Relaxed structures: SnCdSSe

Biaxial strain was applied to a sheet of SnCdSSe in its plane. Positive strain is tensile. Only the atoms relaxed in the strained cells.

A sheet of SnCdSSe, -1.6% biaxial strain in its plane, relaxed in PBEsol (GPAW):
4
Lattice="4.0915 0 0 0 4.23 0 0 0 15.8813" pbc="T T F"
Se 2.046 2.152 6.648
Sn 0 4.031 6.725
Cd 2.046 1.255 9.089
S 0 4.077 9.387

A sheet of SnCdSSe, -0.8% biaxial strain in its plane, relaxed in PBEsol (GPAW):
4
Lattice="4.1247 0 0 0 4.2644 0 0 0 15.8813" pbc="T T F"
Se 2.062 2.193 6.66
Sn 0 4.056 6.73
Cd 2.062 1.232 9.073
S 0 4.126 9.387

A sheet of SnCdSSe, +0.8% biaxial strain in its plane, relaxed in PBEsol (GPAW):
4
Lattice="4.1913 0 0 0 4.3332 0 0 0 15.8813" pbc="T T F"
Se 2.096 2.273 6.685
Sn 0 4.105 6.739
Cd 2.096 1.191 9.043
S 0 4.224 9.383

A sheet of SnCdSSe, +1.6% biaxial strain in its plane, relaxed in PBEsol (GPAW):
4
Lattice="4.2245 0 0 0 4.3675 0 0 0 15.8813" pbc="T T F"
Se 2.112 2.311 6.698
Sn 0 4.128 6.742
Cd 2.112 1.176 9.029
S 0 4.273 9.38
